Crystal record: Ga2Te2ClBr (P1)

This crystal was built from Al2Te2ClBr (Cm) by replacing Al by Ga, then rearranging the Cl and Br atoms into a pattern of space group P1.

The geometry is from r2SCAN+D3(BJ) (our DFT code, 500 eV cutoff). Single-point runs followed with the hybrid HSE06+D3(BJ) (VASP).

Computing times, on virtual CPUs of a shared Intel Xeon server
Method | k-points | One run
r2SCAN+D3(BJ) (our DFT code) | 3×3×2 | 3.9 min on 4 CPUs
r2SCAN+D3(BJ) (GPAW) | 3×3×2 | not given
r2SCAN+D4 (our DFT code) | 3×3×2 | 3 min on 2 CPUs
r2SCANh (VASP) | 2×2×1 | not given
HSE06+D3(BJ) (VASP) | 2×2×1 | not given
One run is the wall time to compute the 24-atom cell from scratch, at fixed geometry with those k-points, plus any analysis of its bands, orbitals and charges, which differs between methods.

Spin-orbit coupling is left out of the properties listed below, though the crystal holds Te. The formation energy's elemental references include the Br2 molecule.

The crystal is triclinic (P1). Its primitive cell in extended XYZ format, in Å:
24
Lattice="7.05 2.039 6.3708 -7.5086 6.0977 -0.0763 -7.9768 -2.0378 6.2159" pbc="T T T"
Ga -7.367 6.091 0.092
Ga -7.845 2.035 6.438
Ga -7.814 6.091 6.394
Ga -0.339 4.071 6.467
Ga -10.453 4.071 6.902
Ga -2.941 2.035 6.95
Ga -2.954 6.105 6.947
Ga -2.45 2.025 0.635
Cl -12.093 4.077 8.305
Cl -4.571 2.034 8.369
Cl -4.604 6.106 8.34
Cl -6.173 6.086 4.988
Br -4.197 2.025 2.135
Br 1.396 4.053 4.947
Br -6.539 6.096 11.185
Br -6.1 2.049 4.935
Te -0.054 2.01 1.866
Te -8.04 4.078 8.105
Te -0.529 2.035 8.142
Te -7.592 4.067 1.778
Te 4.785 2.03 5.328
Te -10.238 2.048 5.203
Te -2.72 -0.007 5.278
Te -2.748 4.07 5.272

Property | Method and value
Band gap (eV) | r2SCAN+D3(BJ) gives 1.45, HSE06+D3(BJ) gives 1.90
Formation energy (eV/atom) | r2SCAN+D3(BJ) gives −0.775
Volume per atom (Å³) | r2SCAN+D3(BJ) gives 32.08
Harmonic-mean electron mass (m_e) | r2SCAN+D3(BJ) gives 0.341

In r2SCAN+D3(BJ) the gap is indirect; the valence edge is mainly Te p; the conduction edge is mainly Ga s and Te p. rVV10 in our DFT code disagrees on the band gap, giving 0.84 eV.